Relaxed structures: Hg4TeO7

In Hg4TeO7, every Hg atom was replaced by Zn or Cd. Each began in the structure of Hg4TeO7, and the atoms and the lattice relaxed within its symmetry.

Cd4TeO7 (F-43m), held on the lattice of Hg4TeO7, relaxed in LDA (GPAW):
{"group": "F-43m", "cell": {"a": 9.268}, "sites": [["Cd", "16e", 0.1211, 0.1211, 0.3789], ["O", "4c", 0.25, 0.25, 0.25], ["O", "24f", 0, 0, 0.2129], ["Te", "4a", 0, 0, 0]]}
